Relaxed structures: In3AlN4

In In3AlN4, one Al atom in 4 was replaced by Si or Ga. All runs used one cell of 32 atoms, in which the atoms and the lattice relaxed.

Si substituting for Al in In3AlN4 (Pm), 1 in 4, relaxed in r2SCAN (VASP):
32
Lattice="-5.5547 0 -5.9664 5.585 0 -5.995 5.5698 -6.8042 -0.0143" pbc="T T T"
In 5.6 -6.779 -10.98
N 3.447 -3.416 -10.99
In 2.799 -5.103 -9.891
In 2.806 -1.703 -9.917
N 6.246 -5.103 -9.775
N 0.644 -1.697 -9.794
N 3.726 -5.103 -7.97
Al 5.604 -5.103 -7.989
N -1.868 -1.699 -7.952
Al 0.008 -1.707 -8.01
N 3.702 -1.703 -7.966
N 0.572 -3.532 -7.206
N 6.19 -3.388 -7.156
N 0.621 -0.014 -7.141
In 2.811 -6.788 -7.04
In 2.811 -3.418 -7.04
In 2.821 0 -7.032
N 9.002 -6.79 -5.024
In 0.015 -3.427 -4.985
N 3.432 -3.402 -5.018
In 5.583 -3.397 -5.006
N -2.138 0 -5.003
In 0.014 -0.005 -4.992
In 2.811 -5.103 -3.931
In 2.791 -1.699 -3.936
N 0.629 -1.705 -3.813
N 6.162 -5.103 -3.704
N 3.805 -5.103 -1.992
Si 5.57 -5.103 -2.026
Al -0.007 -1.695 -2.029
N 6.127 -6.675 -1.24
In 2.806 -3.402 -1.052

Si substituting for Al in In3AlN4 (Pm), 1 in 4, relaxed in PBEsol (VASP):
32
Lattice="-5.5444 0 -5.9456 5.577 0 -5.9764 5.5607 -6.7942 -0.0154" pbc="T T T"
N 3.448 -3.411 -10.955
In 5.593 -6.77 -10.947
In 2.796 -5.096 -9.863
In 2.804 -1.701 -9.887
N 0.648 -1.695 -9.767
Al 5.597 -5.096 -7.96
Al 0.013 -1.706 -7.978
N 3.714 -5.096 -7.943
N -1.87 -1.696 -7.923
N 3.691 -1.701 -7.939
N 0.575 -3.524 -7.18
N 6.184 -3.384 -7.128
N 0.623 -0.013 -7.113
In 2.803 -6.778 -7.018
In 8.375 -6.793 -7.026
In 2.803 -3.413 -7.018
N 8.992 -6.78 -5.01
In 0.016 -3.422 -4.97
N 3.43 -3.397 -5.002
In 5.575 -3.392 -4.991
N -2.13 0 -4.986
In 0.014 -0.005 -4.976
In 2.806 -5.096 -3.922
In 2.787 -1.696 -3.926
N 0.663 -5.096 -3.775
N 0.632 -1.702 -3.806
N 6.156 -5.096 -3.702
N 3.793 -5.096 -1.985
Si 5.564 -5.096 -2.019
Al -0.004 -1.691 -2.017
N 6.12 -6.667 -1.234
In 2.798 -3.398 -1.049

Ga substituting for Al in In3AlN4 (Pm), 1 in 4, relaxed in r2SCAN (VASP):
32
Lattice="-5.5564 0 -5.9725 5.5762 0 -5.9914 5.5663 -6.8531 -0.0094" pbc="T T T"
N 3.446 -3.421 -10.991
In 0.032 -0.007 -10.97
In 2.82 -5.14 -9.922
In 2.803 -1.713 -9.913
N 6.198 -5.14 -9.803
N 0.641 -1.717 -9.785
N 3.689 -5.14 -7.966
Al 5.579 -5.14 -7.998
N -1.873 -1.716 -7.958
Al 0.013 -1.703 -7.988
N 3.694 -1.711 -7.968
N 6.157 -6.85 -7.163
N 6.157 -3.429 -7.163
N 0.617 -3.376 -7.121
In 2.812 -3.423 -7.033
In -2.754 -0.003 -7.024
In 2.792 -0.01 -7.03
In 0.022 -3.419 -4.988
N 3.435 -3.425 -5.005
In 5.587 -3.419 -5.011
N -2.131 -0.001 -4.996
In 0.021 -0.007 -5.001
N 3.436 -0.005 -5.009
In 2.785 -5.14 -3.944
N 6.218 -5.14 -3.865
In 2.793 -1.714 -3.931
N 0.632 -1.709 -3.803
N 3.627 -5.14 -1.983
Ga 5.57 -5.14 -2.012
Al 0.003 -1.723 -2.006
N 0.608 -0.051 -1.139
In 2.782 -3.416 -1.048

Ga substituting for Al in In3AlN4 (Pm), 1 in 4, relaxed in PBEsol (VASP):
32
Lattice="-5.5478 0 -5.9541 5.5689 0 -5.974 5.5584 -6.8398 -0.01" pbc="T T T"
N 3.446 -3.415 -10.958
In 0.034 -0.006 -10.939
In 2.815 -5.13 -9.893
In 2.8 -1.71 -9.886
N 6.194 -5.13 -9.779
N 0.644 -1.714 -9.763
Al 5.574 -5.13 -7.971
Al 0.015 -1.702 -7.961
N 3.679 -5.13 -7.94
N -1.876 -1.712 -7.933
N 3.683 -1.708 -7.943
N 6.152 -6.838 -7.137
N 0.617 -3.377 -7.099
N 6.152 -3.422 -7.137
In 2.804 -3.417 -7.012
In -2.755 -0.003 -7.002
In 2.787 -0.009 -7.009
In 0.023 -3.414 -4.974
N 3.434 -3.419 -4.991
In 5.58 -3.413 -4.996
N -2.125 -0.001 -4.981
In 0.021 -0.006 -4.986
N 3.435 -0.004 -4.994
In 2.781 -5.13 -3.934
N 6.21 -5.13 -3.854
In 2.789 -1.71 -3.922
N 0.634 -1.706 -3.799
N 3.623 -5.13 -1.977
Ga 5.563 -5.13 -2.006
Al 0.005 -1.718 -1.997
N 0.606 -0.043 -1.135
In 2.776 -3.411 -1.045
